Computed properties of Mg2FeCu3 (R-3m)

Mg2FeCu3 was derived from Mg2NiCu3 (R-3m) by replacing Ni by Fe.

The geometry is from r2SCAN (VASP, 500 eV cutoff) under symmetry constraints. Values from PBEsol (VASP) and the machine-learned potential PET-OMat-S follow a separate relaxation.

Computing times, on virtual CPUs of a shared Intel Xeon server
Method | k-points | One run
r2SCAN (VASP) | 9×9×9 | not given
r2SCAN (GPAW) | 9×9×9 | 4.1 min on 8 CPUs
PBEsol (VASP) | 9×9×9 | not given
TASK (VASP) | 9×9×9 | not given
PET-OMat-S | n/a | under 1 s on 1 CPU
One run is the wall time to compute the 6-atom cell from scratch, at fixed geometry with those k-points, plus any analysis of its bands, orbitals and charges, which differs between methods.

r2SCAN tends to overstate a metal's moments. The density of states is a broadened average over interpolated bands, and can be 20% or more from the value at the Fermi level itself. Bulk Mg2FeCu3 was computed with parallel spins. At its relaxed geometry under PBEsol, the lower of two antiparallel starts ends about 65 meV per magnetic atom lower, so the moment, gap and stability given are not the ground state's.

data_Mg2FeCu3
_symmetry_space_group_name_H-M 'R-3m'
_symmetry_Int_Tables_number 166
_cell_length_a 4.998
_cell_length_b 4.998
_cell_length_c 11.971
_cell_angle_alpha 90
_cell_angle_beta 90
_cell_angle_gamma 120
loop_
_atom_site_label
_atom_site_fract_x
_atom_site_fract_y
_atom_site_fract_z
Mg1 0 0 0.3744
Fe1 0 0 0
Cu1 0 0.5 0.5

Formation energy (eV/atom): r2SCAN gives 0.019, PBEsol gives 0.047, PET-OMat-S gives 0.022
Spin moment per atom (μB): r2SCAN gives 0.44, PBEsol gives 0.39
Volume per atom (Å³): r2SCAN gives 14.39, PBEsol gives 14.03, PET-OMat-S gives 14.63
Bulk modulus (GPa): PET-OMat-S gives 89
Density of states at E_F (states/eV per atom): r2SCAN gives 0.42, PBEsol gives 0.71

It has no band gap in r2SCAN, and the states at the Fermi level are mainly Fe d and Cu d.

At 0 K, PET-OMat-S finds no imaginary vibration in a supercell of 48 atoms.